Relaxed structures: SiC

In SiC, one Si atom in 15 (site 2 of 3) was replaced by Ga or In. All runs used one cell of 30 atoms, in which the atoms and the lattice relaxed.

Ga substituting for Si (site 2 of 3) in SiC (Imm2), 1 in 15, relaxed in PBE (VASP) (doubtful):
30
Lattice="-3.1131 -0.0117 4.6535 -6.2386 0.0156 -4.6618 1.5597 -7.6376 -2.3049" pbc="T T T"
C -4.683 -7.623 -5.931
C -6.255 -1.375 -4.473
C -6.305 -2.801 -3.73
Si -3.141 -6.069 -3.168
Si -6.227 -6.026 -3.195
Ga -4.67 -3.258 -2.53
Si -1.561 -3.219 -2.515
Si -4.691 -0.001 -2.537
C -4.686 -6.25 -2.053
C -7.788 -6.222 -2.094
C -1.562 -6.232 -2.095
C -7.785 -4.78 -1.318
C -1.566 -4.791 -1.326
C -1.554 -7.628 -1.247
C -4.669 -4.895 -1.196
Si -7.791 -1.567 -0.906
Si -4.665 -1.551 -0.857
Si -1.578 -1.566 -0.901
Si -3.124 -7.632 -0.169
Si 0.007 -7.625 -0.164
Si -6.225 -4.424 -0.173
Si -0.009 -4.388 -0.17
Si -3.108 -4.424 -0.144
C -6.231 -1.396 0.205
C -3.114 -1.4 0.246
C -6.136 -2.839 0.918
C -3.108 -2.839 1.021
C -6.244 -0.028 1.049
Si -3.102 -6.062 1.469
Si -1.543 -3.23 2.138

In substituting for Si (site 2 of 3) in SiC (Imm2), 1 in 15, relaxed in PBE (VASP):
30
Lattice="-3.1288 -0.0219 4.689 -6.2745 0.0254 -4.7003 1.5673 -7.657 -2.3056" pbc="T T T"
C -4.713 -7.635 -5.969
Si -3.156 -7.641 -4.868
C -6.305 -1.351 -4.542
C -6.419 -2.781 -3.834
Si -3.174 -6.093 -3.163
Si -6.258 -6.031 -3.199
In -4.689 -3.296 -2.532
Si -1.561 -3.215 -2.545
C -7.829 -6.239 -2.097
C -1.573 -6.245 -2.1
C -4.715 -6.291 -2.024
C -7.824 -4.788 -1.323
C -1.584 -4.802 -1.339
C -1.56 -7.638 -1.224
C -4.694 -5.017 -1.079
Si -7.836 -1.557 -0.93
Si -1.602 -1.558 -0.919
Si -4.676 -1.473 -0.823
Si -3.149 -7.646 -0.152
Si -6.262 -4.469 -0.154
Si -0.026 -4.403 -0.18
Si 0.014 -7.633 -0.149
Si -3.112 -4.46 -0.106
C -6.263 -1.392 0.187
C -3.122 -1.398 0.269
C -6.076 -2.845 0.839
C -3.12 -2.847 1.043
C -6.284 -0.052 1.061
Si -3.111 -6.09 1.509
Si -1.56 -3.236 2.144
